Relaxed structures: YSc2InN

One point defect at a time was put into YSc2InN: Y-on-Sc antisite; In vacancy; H interstitial. The perfect cell has 30 atoms. Its lattice was held, and the atoms relaxed.

YSc2InN (P4/mmm), relaxed in r2SCAN+SOC:
{"group": "P4/mmm", "cell": {"a": 4.502, "c": 4.749}, "sites": [["In", "1c", 0.5, 0.5, 0], ["N", "1b", 0, 0, 0.5], ["Sc", "2e", 0, 0.5, 0.5], ["Y", "1a", 0, 0, 0]]}

A neutral Y-on-Sc antisite in YSc2InN (P4/mmm), 30-atom cell, relaxed in r2SCAN:
{"group": "C2/m", "cell": {"a": 13.089, "b": 9.006, "c": 10.512, "beta": 111.16}, "sites": [["In", "4i", 0.0831, 0.5, 0.3355], ["In", "4i", 0.0837, 0, 0.3356], ["In", "4i", 0.2499, 0.5, 0.9992], ["N", "4g", 0, 0.2398, 0], ["N", "8j", 0.1668, 0.25, 0.6666], ["Sc", "2a", 0, 0, 0], ["Sc", "4h", 0, 0.247, 0.5], ["Sc", "4i", 0.1641, 0.5, 0.6655], ["Sc", "4i", 0.1697, 0, 0.6686], ["Sc", "8j", 0.1673, 0.2436, 0.1677], ["Y", "2b", 0, 0.5, 0], ["Y", "4f", 0.25, 0.25, 0.5], ["Y", "8j", 0.0835, 0.2465, 0.8324]]}

A neutral Y-on-Sc antisite in YSc2InN (P4/mmm), 30-atom cell, relaxed in PBEsol:
{"group": "C2/m", "cell": {"a": 12.966, "b": 8.922, "c": 10.412, "beta": 111.15}, "sites": [["In", "4i", 0.0832, 0.5, 0.3356], ["In", "4i", 0.0837, 0, 0.3355], ["In", "4i", 0.2499, 0, 0.0008], ["N", "4g", 0, 0.2398, 0], ["N", "8j", 0.1667, 0.25, 0.6665], ["Sc", "2a", 0, 0, 0], ["Sc", "4h", 0, 0.2474, 0.5], ["Sc", "4i", 0.1643, 0.5, 0.6658], ["Sc", "4i", 0.1695, 0, 0.6686], ["Sc", "8j", 0.1672, 0.2441, 0.1676], ["Y", "2b", 0, 0.5, 0], ["Y", "4f", 0.25, 0.25, 0.5], ["Y", "8j", 0.0835, 0.2468, 0.8325]]}

A neutral Y-on-Sc antisite in YSc2InN (P4/mmm), 30-atom cell, relaxed in r2SCAN+SOC:
{"group": "C2/m", "cell": {"a": 13.088, "b": 9.005, "c": 10.511, "beta": 111.16}, "sites": [["In", "4i", 0.0831, 0.5, 0.3355], ["In", "4i", 0.0837, 0, 0.3356], ["In", "4i", 0.2499, 0.5, 0.9992], ["N", "4g", 0, 0.2398, 0], ["N", "8j", 0.1668, 0.25, 0.6666], ["Sc", "2a", 0, 0, 0], ["Sc", "4h", 0, 0.247, 0.5], ["Sc", "4i", 0.164, 0.5, 0.6655], ["Sc", "4i", 0.1698, 0, 0.6687], ["Sc", "8j", 0.1673, 0.2436, 0.1677], ["Y", "2b", 0, 0.5, 0], ["Y", "4f", 0.25, 0.25, 0.5], ["Y", "8j", 0.0835, 0.2465, 0.8324]]}

A neutral In vacancy in YSc2InN (P4/mmm), 30-atom cell, relaxed in r2SCAN:
{"group": "C2/m", "cell": {"a": 13.089, "b": 9.006, "c": 10.512, "beta": 111.16}, "sites": [["In", "2a", 0, 0, 0], ["In", "4i", 0.1698, 0, 0.6676], ["In", "4i", 0.1726, 0.5, 0.6686], ["N", "4e", 0.25, 0.25, 0], ["N", "8j", 0.0812, 0.2512, 0.3325], ["Sc", "4f", 0.25, 0.25, 0.5], ["Sc", "4i", 0.0794, 0.5, 0.3425], ["Sc", "4i", 0.0846, 0, 0.3287], ["Sc", "4i", 0.2433, 0, 0.0094], ["Sc", "8j", 0.0891, 0.2479, 0.826], ["Y", "4h", 0, 0.2457, 0.5], ["Y", "8j", 0.1563, 0.2646, 0.1586]]}

A neutral In vacancy in YSc2InN (P4/mmm), 30-atom cell, relaxed in PBEsol:
{"group": "C2/m", "cell": {"a": 12.966, "b": 8.922, "c": 10.412, "beta": 111.15}, "sites": [["In", "2a", 0, 0, 0], ["In", "4i", 0.17, 0, 0.6672], ["In", "4i", 0.1729, 0.5, 0.6689], ["N", "4e", 0.25, 0.25, 0], ["N", "8j", 0.0812, 0.2514, 0.3322], ["Sc", "4f", 0.25, 0.25, 0.5], ["Sc", "4i", 0.079, 0.5, 0.3428], ["Sc", "4i", 0.0844, 0, 0.3284], ["Sc", "4i", 0.2428, 0, 0.0098], ["Sc", "8j", 0.0897, 0.2476, 0.8253], ["Y", "4h", 0, 0.2456, 0.5], ["Y", "8j", 0.1558, 0.2654, 0.158]]}

A neutral In vacancy in YSc2InN (P4/mmm), 30-atom cell, relaxed in r2SCAN+SOC:
{"group": "C2/m", "cell": {"a": 13.088, "b": 9.005, "c": 10.511, "beta": 111.16}, "sites": [["In", "2a", 0, 0, 0], ["In", "4i", 0.1698, 0, 0.6676], ["In", "4i", 0.1725, 0.5, 0.6686], ["N", "4e", 0.25, 0.25, 0], ["N", "8j", 0.0812, 0.2512, 0.3324], ["Sc", "4f", 0.25, 0.25, 0.5], ["Sc", "4i", 0.0793, 0.5, 0.3425], ["Sc", "4i", 0.0846, 0, 0.3287], ["Sc", "4i", 0.2433, 0, 0.0094], ["Sc", "8j", 0.0891, 0.2479, 0.826], ["Y", "4h", 0, 0.2456, 0.5], ["Y", "8j", 0.1563, 0.2647, 0.1585]]}

A neutral H interstitial in YSc2InN (P4/mmm), 30-atom cell, relaxed in r2SCAN:
{"group": "C2/m", "cell": {"a": 13.089, "b": 9.006, "c": 10.512, "beta": 111.16}, "sites": [["H", "2b", 0, 0.5, 0], ["In", "4i", 0.0838, 0, 0.8334], ["In", "4i", 0.0906, 0.5, 0.8213], ["In", "4i", 0.2499, 0, 0.5003], ["N", "4h", 0, 0.2497, 0.5], ["N", "8j", 0.1651, 0.2518, 0.166], ["Sc", "2c", 0, 0, 0.5], ["Sc", "2d", 0, 0.5, 0.5], ["Sc", "4g", 0, 0.259, 0], ["Sc", "4i", 0.1628, 0.5, 0.1621], ["Sc", "4i", 0.1636, 0, 0.165], ["Sc", "8j", 0.1684, 0.2492, 0.6659], ["Y", "4e", 0.25, 0.25, 0], ["Y", "8j", 0.0824, 0.2498, 0.3334]]}

A neutral H interstitial in YSc2InN (P4/mmm), 30-atom cell, relaxed in PBEsol:
{"group": "C2/m", "cell": {"a": 12.966, "b": 8.922, "c": 10.412, "beta": 111.15}, "sites": [["H", "2b", 0, 0.5, 0], ["In", "4i", 0.0836, 0, 0.8334], ["In", "4i", 0.0898, 0.5, 0.8221], ["In", "4i", 0.25, 0, 0.5004], ["N", "4h", 0, 0.2498, 0.5], ["N", "8j", 0.1655, 0.2512, 0.1662], ["Sc", "2c", 0, 0, 0.5], ["Sc", "2d", 0, 0.5, 0.5], ["Sc", "4g", 0, 0.2573, 0], ["Sc", "4i", 0.1633, 0.5, 0.1627], ["Sc", "4i", 0.1643, 0, 0.1654], ["Sc", "8j", 0.1679, 0.2492, 0.666], ["Y", "4e", 0.25, 0.25, 0], ["Y", "8j", 0.0828, 0.2496, 0.3335]]}

A neutral H interstitial in YSc2InN (P4/mmm), 30-atom cell, relaxed in r2SCAN+SOC:
{"group": "C2/m", "cell": {"a": 13.088, "b": 9.005, "c": 10.511, "beta": 111.16}, "sites": [["H", "2b", 0, 0.5, 0], ["In", "4i", 0.0838, 0, 0.8335], ["In", "4i", 0.0907, 0.5, 0.8213], ["In", "4i", 0.2499, 0, 0.5003], ["N", "4h", 0, 0.2497, 0.5], ["N", "8j", 0.1651, 0.2518, 0.166], ["Sc", "2c", 0, 0, 0.5], ["Sc", "2d", 0, 0.5, 0.5], ["Sc", "4g", 0, 0.259, 0], ["Sc", "4i", 0.1627, 0.5, 0.1621], ["Sc", "4i", 0.1636, 0, 0.165], ["Sc", "8j", 0.1684, 0.2492, 0.6659], ["Y", "4e", 0.25, 0.25, 0], ["Y", "8j", 0.0824, 0.2498, 0.3334]]}
